Relaxed structures: Ga6PAs3Sb2

The amount of Sn in Ga6PAs3Sb2 was varied, by putting it in place of one Ga atom (site 5 of 6) in cells of 24 and 12 atoms. In each cell the atoms and the lattice relaxed.

Ga6PAs3Sb2 (Pmm2), relaxed in LDA (GPAW):
{"group": "Pmm2", "cell": {"a": 4.064, "b": 4.064, "c": 17.15}, "sites": [["As", "1b", 0, 0.5, 0.7442], ["As", "1c", 0.5, 0, 0.5835], ["As", "1c", 0.5, 0, 0.9051], ["Ga", "1a", 0, 0, 0.3531], ["Ga", "1a", 0, 0, 0.6638], ["Ga", "1a", 0, 0, 0.9857], ["Ga", "1d", 0.5, 0.5, 0.1695], ["Ga", "1d", 0.5, 0.5, 0.5034], ["Ga", "1d", 0.5, 0.5, 0.8246], ["P", "1b", 0, 0.5, 0.4283], ["Sb", "1b", 0, 0.5, 0.0777], ["Sb", "1c", 0.5, 0, 0.2611]]}

Ga6PAs3Sb2 (Pmm2), relaxed in SCAN (GPAW):
{"group": "Pmm2", "cell": {"a": 4.094, "b": 4.094, "c": 17.309}, "sites": [["As", "1b", 0, 0.5, 0.7443], ["As", "1c", 0.5, 0, 0.5837], ["As", "1c", 0.5, 0, 0.9051], ["Ga", "1a", 0, 0, 0.3529], ["Ga", "1a", 0, 0, 0.6639], ["Ga", "1a", 0, 0, 0.9856], ["Ga", "1d", 0.5, 0.5, 0.1693], ["Ga", "1d", 0.5, 0.5, 0.5036], ["Ga", "1d", 0.5, 0.5, 0.8246], ["P", "1b", 0, 0.5, 0.4284], ["Sb", "1b", 0, 0.5, 0.0776], ["Sb", "1c", 0.5, 0, 0.2609]]}

Sn substituting for Ga (site 5 of 6) in Ga6PAs3Sb2 (Pmm2), 8.33% Sn, relaxed in PBE (VASP):
24
Lattice="-4.2118 4.1899 0 -4.2118 -4.1899 0 4.2118 0 17.6706" pbc="T T T"
Ga -4.212 0 0.332
Ga 0 0 0.299
As -4.212 -2.102 1.713
As -4.212 2.102 1.713
Ga -2.106 -2.095 3.117
Ga -2.106 2.095 3.117
As -6.312 0 4.518
As -2.112 0 4.518
Ga -4.212 0 5.924
Ga 0 0 5.898
As -4.212 -2.11 7.317
As -4.212 2.11 7.317
Ga -2.106 -2.095 8.694
Ga -2.106 2.095 8.694
P -2.218 0 9.993
P 2.218 0 9.993
Ga -4.212 0 11.348
Sn 0 0 11.38
Sb 0 -2.213 13.132
Sb 0 2.213 13.132
Ga -2.106 -2.095 14.753
Ga -2.106 2.095 14.753
Sb -2.091 0 16.36
Sb 2.091 0 16.36

Sn substituting for Ga (site 5 of 6) in Ga6PAs3Sb2 (Pmm2), 16.7% Sn, relaxed in PBE (VASP):
12
Lattice="4.2624 0 0 0 4.1935 0 0 0 17.9729" pbc="T T T"
Ga 0 0 0.386
As 0 2.097 1.782
Ga 2.131 2.097 3.167
As 2.131 0 4.564
Ga 0 0 5.942
As 0 2.097 7.351
Ga 2.131 2.097 8.705
P 2.131 0 10.009
Sn 0 0 11.549
Sb 0 2.097 13.52
Ga 2.131 2.097 15.131
Sb 2.131 0 16.744

Sn substituting for Ga (site 5 of 6) in Ga6PAs3Sb2 (Pmm2), 16.7% Sn, relaxed in LDA (GPAW):
12
Lattice="4.1653 0 0 0 4.0957 0 0 0 17.4819" pbc="T T T"
Ga 0 0 0.357
As 0 2.048 1.726
Ga 2.083 2.048 3.076
As 2.083 0 4.444
Ga 0 0 5.781
As 0 2.048 7.159
Ga 2.083 2.048 8.479
P 2.083 0 9.759
Sn 0 0 11.237
Sb 0 2.048 13.152
Ga 2.083 2.048 14.707
Sb 2.083 0 16.272

Sn substituting for Ga (site 5 of 6) in Ga6PAs3Sb2 (Pmm2), 16.7% Sn, relaxed in SCAN (GPAW):
12
Lattice="4.1889 0 0 0 4.1231 0 0 0 17.7867" pbc="T T T"
Ga 0 0 0.372
As 0 2.062 1.757
Ga 2.094 2.062 3.124
As 2.094 0 4.507
Ga 0 0 5.866
As 0 2.062 7.259
Ga 2.094 2.062 8.603
P 2.094 0 9.909
Sn 0 0 11.455
Sb 0 2.062 13.41
Ga 2.094 2.062 14.989
Sb 2.094 0 16.575
